Magnetic moments of K5Mn2Tl11 (Amm2)

The starting structure is that of Cs5Cd2Tl11 (Amm2), with Cd replaced by Mn, and Cs replaced by K.

Method
VASP relaxed the atoms and the lattice in PBE, with PBE PAW potentials (K_sv, Mn_pv, Tl_d), a 520 eV cutoff, Gaussian smearing of 0.1 eV and 5×3×3 k-points along the computed cell's own vectors. The spins are collinear and spin–orbit coupling is left out, so no moment has an orbital part. An atom's moment is the part within a sphere round it, so the atoms' moments needn't add up to the cell's. In a test, such moments on V to Ni lay typically 0.2 to 0.4 μB from measured ordered moments. In a test, a search of spin orders like the one below ended with antiparallel spins for three in four known antiferromagnets, and with parallel ones for seven in eight ferromagnets.

Computing times, on virtual CPUs of a shared Intel Xeon server
Method | k-points | Work | Runs | Total CPU time
PBE (VASP) | 5×3×3 | 1 cell of 18 atoms, relaxed | 6 | 5.7 h
A total includes any relaxation, mostly from another method's geometry, and further runs for band edges, spin states, other properties or references, whose cells and meshes can differ.

The PBE formation energy is against the pure elements, each relaxed by the same method, and has no fitted corrections. In a test on known compounds, such values lay typically 0.05 eV per atom from measured enthalpies, and over 0.18 in one case of ten. It doesn't show whether the crystal is stable against other compounds.

Results
Property | Method and value
Net spin moment of the 18-atom cell | PBE gives 7.61 μB
Formation energy | PBE gives 0.017 eV/atom
Volume | PBE gives 35.17 Å³ per atom

In PBE the state given has parallel spins, and no gap or one of under 0.1 eV. Its spins started with sizes of 4 μB on Mn. The crystal was first relaxed from a start with parallel spins, and one other pattern of signs was then tried at that geometry. The first state is the one given. The other had antiparallel spins that cancel, and lay 77 meV per atom of Mn above it. An order that wasn't tried may lie lower. The relaxation kept the symmetry of the atoms and their starting spins. Any distortions of under 0.02 Å were then averaged out.

Structure
The crystal is orthorhombic, Amm2 (No. 38), with a = 5.745 Å, b = 17.331 Å, c = 12.715 Å. These and the sites are of the conventional cell, and the computed one has 18 atoms.

Element | Site | Position | Spin moment in PBE (μB)
K | 4d | 0, 0.3071, 0.0883 | 0.00
K | 4e | 1/2, 0.1901, 0.2953 | 0.00
K | 2a | 0, 0, 0.3650 | 0.00
Mn | 4c | 0.2477, 0, 0.9362 | 3.89
Tl | 4e | 1/2, 0.4026, 0.2658 | −0.02
Tl | 4e | 1/2, 0.1611, 0.0086 | −0.02
Tl | 2a | 0, 0, 0.7099 | 0.00
Tl | 4d | 0, 0.3396, 0.3689 | −0.02
Tl | 2b | 1/2, 0, 0.5521 | 0.01
Tl | 4d | 0, 0.0972, 0.1149 | −0.02
Tl | 2b | 1/2, 0, 0.1541 | −0.04